Mg4Sn3SiN8 (P3m1)

This crystal was derived from MgGeN2 (P3m1; itself made from AlN by substitution) by replacing Ge by Si, then replacing 75% of the Si by Sn in an ordered pattern.

The geometry is from PBEsol (our DFT code, 420 eV cutoff) under symmetry constraints. Single-point runs followed with the hybrid HSE06+D3(BJ)-ATM (our DFT code). Values from the machine-learned potential PET-OMAD-S+D3(BJ) follow a separate relaxation.

Computing times, on virtual CPUs of a shared Intel Xeon (Granite Rapids) server
Method | k-points | One run
PBEsol (our DFT code) | 5×5×5 | 93 s on 1 CPU
HSE06+D3(BJ)-ATM (our DFT code) | 3×3×3 | 4.2 min on 2 CPUs
PET-OMAD-S+D3(BJ) | n/a | under 1 s on 1 CPU
One run is the wall time to compute the 16-atom cell from scratch, at fixed geometry with those k-points, plus any analysis of its bands, orbitals and charges, which differs between methods.

Band gap (eV): PBEsol gives 0.00, HSE06+D3(BJ)-ATM gives 0.97
Formation energy (eV/atom): PBEsol gives −0.474, PET-OMAD-S+D3(BJ) gives −0.595
Volume per atom (Å³): PBEsol gives 13.14, PET-OMAD-S+D3(BJ) gives 12.85
Bulk modulus (GPa): PBEsol gives 130, PET-OMAD-S+D3(BJ) gives 134

It has no band gap in PBEsol. In VASP, PBEsol gives a formation energy of −0.515 eV/atom.

At 0 K, PBEsol finds no imaginary vibration at the zone centre. Its PBEsol energy of mixing from MgSiN2 and MgSnN2 in the P3m1 structure is −6 meV/atom.

The crystal is trigonal (P3m1). Its primitive cell in extended XYZ format, in Å:
16
Lattice="0 0 -5.449 -3.337 -5.7799 0 -6.6741 0 0" pbc="T T T"
N -4.819 -2.782 -0.636
N -1.855 -2.782 -0.636
N -3.337 -0.216 -0.636
N 0 0 -0.685
N -8.329 -4.809 -3.343
N -5.019 -4.809 -3.343
N -6.674 -1.942 -3.343
N -3.337 -1.927 -3.681
Mg -4.94 -2.852 -2.801
Mg -1.734 -2.852 -2.801
Mg -3.337 -0.075 -2.801
Mg 0 0 -2.773
Sn -8.342 -4.816 -5.33
Sn -5.007 -4.816 -5.33
Sn -6.674 -1.928 -5.33
Si -3.337 -1.927 -5.351